Computed properties of DyHBr2 (P63/mmc)

DyHBr2 was built from LuHBr2 (P63/mmc) by replacing Lu by Dy.

Structure relaxed by rVV10 in our DFT code. Relaxed separately: the hybrid HSE06+D3(BJ) (our DFT code) and LDA+U (VASP; U = 6 eV on Dy f, U = 6 eV on Er f).

Computing times, on virtual CPUs of a shared AMD EPYC server
Method | k-points | One run
rVV10 (our DFT code) | 11×11×3 | 77 s on 1 CPU
LDA+U (VASP) | 11×11×3 | not given
r2SCAN+D3(BJ) (our DFT code) | 11×11×3 | 1.9 min on 1 CPU
r2SCANh (VASP) | 6×6×2 | not given
HSE06+D3(BJ) (our DFT code) | 10×10×3 | 95 s on 12 CPUs
One run is the wall time to compute the 8-atom cell from scratch, at fixed geometry with those k-points, plus any analysis of its bands, orbitals and charges, which differs between methods.

The formation energy's elemental references include the Br2 molecule. rVV10: Without U the 4f levels lie too near the Fermi level. HSE06+D3(BJ): An open 4f shell can settle in one of several states, which need not be the lowest. LDA+U: An open 4f shell can settle in one of several states. HSE06+D3(BJ) (our DFT code): In tests on layered crystals, this functional made a layer's own lattice about 1% too small, and put the layers about 3% too close. The spins were started parallel, and another order may lie lower. The geometry comes from the rVV10 functional, which tends to make lattice constants too large, by up to about 3%.

data_DyHBr2
_symmetry_space_group_name_H-M 'P63/mmc'
_symmetry_Int_Tables_number 194
_cell_length_a 3.854
_cell_length_b 3.854
_cell_length_c 13.896
_cell_angle_alpha 90
_cell_angle_beta 90
_cell_angle_gamma 120
loop_
_atom_site_label
_atom_site_fract_x
_atom_site_fract_y
_atom_site_fract_z
H1 0.3333 0.6667 0.25
Br1 0.6667 0.3333 0.1106
Dy1 0 0 0.25

Property | rVV10 | HSE06+D3(BJ) | LDA+U
Formation energy (eV/atom) | −1.659 | n/a | n/a
Spin moment per atom (μB) | 1.25 | 1.25 | 1.25
Volume per atom (Å³) | 22.34 | 20.91 | 20.59

It has no band gap in rVV10. It has none in HSE06+D3(BJ) either.